Relaxed structures: TaNi2Al

Films of TaNi2Al with (110) faces were cut to different thicknesses. Each has the bulk's composition, and bare surfaces. The in-plane lattice was held at the bulk's, and all atoms relaxed.

TaNi2Al (Fm-3m), relaxed in r2SCAN+rVV10:
{"group": "Fm-3m", "cell": {"a": 5.921}, "sites": [["Al", "4b", 0, 0, 0.5], ["Ni", "8c", 0.25, 0.25, 0.25], ["Ta", "4a", 0, 0, 0]]}

The (110) surface of TaNi2Al (Fm-3m), 6.3 Å film, relaxed in r2SCAN:
12
Lattice="4.1969 0 0 0 5.9353 0 0 0 17.1859" pbc="T T F"
Al 2.098 0 6.513
Ta 2.098 2.968 6.492
Ni 0 1.516 6.629
Ni 0 4.42 6.629
Ta 0 0 8.593
Ni 2.098 1.609 8.593
Al 0 2.968 8.593
Ni 2.098 4.326 8.593
Ni 0 1.516 10.556
Ni 0 4.42 10.556
Al 2.098 0 10.672
Ta 2.098 2.968 10.693

The (110) surface of TaNi2Al (Fm-3m), 6.3 Å film, relaxed in PBEsol:
12
Lattice="4.1861 0 0 0 5.92 0 0 0 17.1859" pbc="T T F"
Al 2.093 0 6.51
Ta 2.093 2.96 6.502
Ni 0 1.509 6.631
Ni 0 4.411 6.631
Ta 0 0 8.593
Ni 2.093 1.603 8.593
Al 0 2.96 8.593
Ni 2.093 4.317 8.593
Ni 0 1.509 10.555
Ni 0 4.411 10.555
Al 2.093 0 10.676
Ta 2.093 2.96 10.684

The (110) surface of TaNi2Al (Fm-3m), 6.3 Å film, relaxed in r2SCAN+rVV10:
12
Lattice="4.1865 0 0 0 5.9206 0 0 0 17.1859" pbc="T T F"
Al 2.093 0 6.507
Ta 2.093 2.96 6.493
Ni 0 1.51 6.632
Ni 0 4.41 6.632
Ta 0 0 8.593
Ni 2.093 1.602 8.593
Al 0 2.96 8.593
Ni 2.093 4.319 8.593
Ni 0 1.51 10.554
Ni 0 4.41 10.554
Al 2.093 0 10.679
Ta 2.093 2.96 10.693

The (110) surface of TaNi2Al (Fm-3m), 8.4 Å film, relaxed in r2SCAN:
16
Lattice="4.1969 0 0 0 5.9353 0 0 0 19.2789" pbc="T T F"
Ta 2.098 2.968 6.443
Al 2.098 0 6.473
Ni 0 1.53 6.657
Ni 0 4.405 6.657
Ni 2.098 1.555 8.457
Ni 2.098 4.38 8.457
Ta 0 0 8.602
Al 0 2.968 8.652
Al 2.098 0 10.626
Ta 2.098 2.968 10.677
Ni 0 1.413 10.822
Ni 0 4.522 10.822
Ni 2.098 1.437 12.622
Ni 2.098 4.498 12.622
Ta 0 0 12.836
Al 0 2.968 12.806

The (110) surface of TaNi2Al (Fm-3m), 8.4 Å film, relaxed in PBEsol:
16
Lattice="4.1861 0 0 0 5.92 0 0 0 19.2789" pbc="T T F"
Al 2.093 0 6.47
Ta 2.093 2.96 6.45
Ni 0 1.527 6.666
Ni 0 4.393 6.666
Ni 2.093 1.551 8.46
Ni 2.093 4.369 8.46
Ta 0 0 8.607
Al 0 2.96 8.664
Al 2.093 0 10.615
Ta 2.093 2.96 10.672
Ni 0 1.409 10.819
Ni 0 4.511 10.819
Ni 2.093 1.433 12.613
Ni 2.093 4.487 12.613
Ta 0 0 12.828
Al 0 2.96 12.809

The (110) surface of TaNi2Al (Fm-3m), 8.4 Å film, relaxed in r2SCAN+rVV10:
16
Lattice="4.1865 0 0 0 5.9206 0 0 0 19.2789" pbc="T T F"
Ta 2.093 2.96 6.446
Al 2.093 0 6.469
Ni 0 1.523 6.662
Ni 0 4.397 6.662
Ni 2.093 1.549 8.459
Ni 2.093 4.372 8.459
Ta 0 0 8.608
Al 0 2.96 8.654
Al 2.093 0 10.625
Ta 2.093 2.96 10.671
Ni 0 1.412 10.82
Ni 0 4.509 10.82
Ni 2.093 1.437 12.616
Ni 2.093 4.483 12.616
Ta 0 0 12.833
Al 0 2.96 12.81

The (110) surface of TaNi2Al (Fm-3m), 10.5 Å film, relaxed in r2SCAN:
20
Lattice="4.1969 0 0 0 5.9353 0 0 0 21.3718" pbc="T T F"
Al 2.098 0 6.481
Ta 2.098 2.968 6.46
Ni 0 1.522 6.642
Ni 0 4.413 6.642
Ni 2.098 1.558 8.494
Ni 2.098 4.378 8.494
Ta 0 0 8.587
Al 0 2.968 8.61
Al 2.098 0 10.686
Ni 0 1.488 10.686
Ta 2.098 2.968 10.686
Ni 0 4.447 10.686
Ta 0 0 12.785
Al 0 2.968 12.762
Ni 2.098 1.558 12.878
Ni 2.098 4.378 12.878
Ni 0 1.522 14.73
Ni 0 4.413 14.73
Al 2.098 0 14.891
Ta 2.098 2.968 14.911

The (110) surface of TaNi2Al (Fm-3m), 10.5 Å film, relaxed in PBEsol:
20
Lattice="4.1861 0 0 0 5.92 0 0 0 21.3718" pbc="T T F"
Al 2.093 0 6.481
Ta 2.093 2.96 6.473
Ni 0 1.518 6.65
Ni 0 4.402 6.65
Ni 2.093 1.551 8.502
Ni 2.093 4.369 8.502
Ta 0 0 8.59
Al 0 2.96 8.619
Al 2.093 0 10.686
Ni 0 1.479 10.686
Ta 2.093 2.96 10.686
Ni 0 4.441 10.686
Ta 0 0 12.782
Al 0 2.96 12.752
Ni 2.093 1.551 12.87
Ni 2.093 4.369 12.87
Ni 0 1.518 14.722
Ni 0 4.402 14.722
Al 2.093 0 14.89
Ta 2.093 2.96 14.899

The (110) surface of TaNi2Al (Fm-3m), 10.5 Å film, relaxed in r2SCAN+rVV10:
20
Lattice="4.1865 0 0 0 5.9206 0 0 0 21.3718" pbc="T T F"
Al 2.093 0 6.48
Ta 2.093 2.96 6.467
Ni 0 1.516 6.649
Ni 0 4.405 6.649
Ni 2.093 1.55 8.501
Ni 2.093 4.37 8.501
Ta 0 0 8.594
Al 0 2.96 8.614
Al 2.093 0 10.686
Ni 0 1.486 10.686
Ta 2.093 2.96 10.686
Ni 0 4.435 10.686
Ta 0 0 12.778
Al 0 2.96 12.758
Ni 2.093 1.55 12.871
Ni 2.093 4.37 12.871
Ni 0 1.516 14.723
Ni 0 4.405 14.723
Al 2.093 0 14.892
Ta 2.093 2.96 14.905

The (110) surface of TaNi2Al (Fm-3m), 12.6 Å film, relaxed in r2SCAN:
24
Lattice="4.1969 0 0 0 5.9353 0 0 0 23.4648" pbc="T T F"
Al 2.098 0 6.471
Ta 2.098 2.968 6.454
Ni 0 1.518 6.648
Ni 0 4.417 6.648
Ni 2.098 1.546 8.476
Ni 2.098 4.389 8.476
Ta 0 0 8.6
Al 0 2.968 8.62
Al 2.098 0 10.646
Ni 0 1.5 10.745
Ta 2.098 2.968 10.663
Ni 0 4.436 10.745
Ni 2.098 1.468 12.719
Ni 2.098 4.467 12.719
Ta 0 0 12.802
Al 0 2.968 12.819
Al 2.098 0 14.845
Ta 2.098 2.968 14.865
Ni 0 1.421 14.989
Ni 0 4.514 14.989
Ni 2.098 1.449 16.817
Ni 2.098 4.486 16.817
Ta 0 0 17.011
Al 0 2.968 16.994

The (110) surface of TaNi2Al (Fm-3m), 12.6 Å film, relaxed in PBEsol:
24
Lattice="4.1861 0 0 0 5.92 0 0 0 23.4648" pbc="T T F"
Al 2.093 0 6.473
Ta 2.093 2.96 6.467
Ni 0 1.514 6.661
Ni 0 4.406 6.661
Ni 2.093 1.541 8.483
Ni 2.093 4.379 8.483
Ta 0 0 8.609
Al 0 2.96 8.633
Al 2.093 0 10.644
Ta 2.093 2.96 10.662
Ni 0 1.494 10.752
Ni 0 4.426 10.752
Ni 2.093 1.466 12.713
Ni 2.093 4.454 12.713
Ta 0 0 12.803
Al 0 2.96 12.821
Al 2.093 0 14.832
Ta 2.093 2.96 14.856
Ni 0 1.419 14.982
Ni 0 4.501 14.982
Ni 2.093 1.446 16.804
Ni 2.093 4.474 16.804
Ta 0 0 16.997
Al 0 2.96 16.992

The (110) surface of TaNi2Al (Fm-3m), 12.6 Å film, relaxed in r2SCAN+rVV10:
24
Lattice="4.1865 0 0 0 5.9206 0 0 0 23.4648" pbc="T T F"
Al 2.093 0 6.472
Ta 2.093 2.96 6.461
Ni 0 1.512 6.658
Ni 0 4.408 6.658
Ni 2.093 1.541 8.483
Ni 2.093 4.379 8.483
Ta 0 0 8.609
Al 0 2.96 8.626
Al 2.093 0 10.648
Ni 0 1.495 10.748
Ta 2.093 2.96 10.664
Ni 0 4.426 10.748
Ni 2.093 1.466 12.717
Ni 2.093 4.455 12.717
Ta 0 0 12.801
Al 0 2.96 12.817
Al 2.093 0 14.838
Ta 2.093 2.96 14.856
Ni 0 1.419 14.982
Ni 0 4.502 14.982
Ni 2.093 1.448 16.807
Ni 2.093 4.473 16.807
Ta 0 0 17.003
Al 0 2.96 16.992
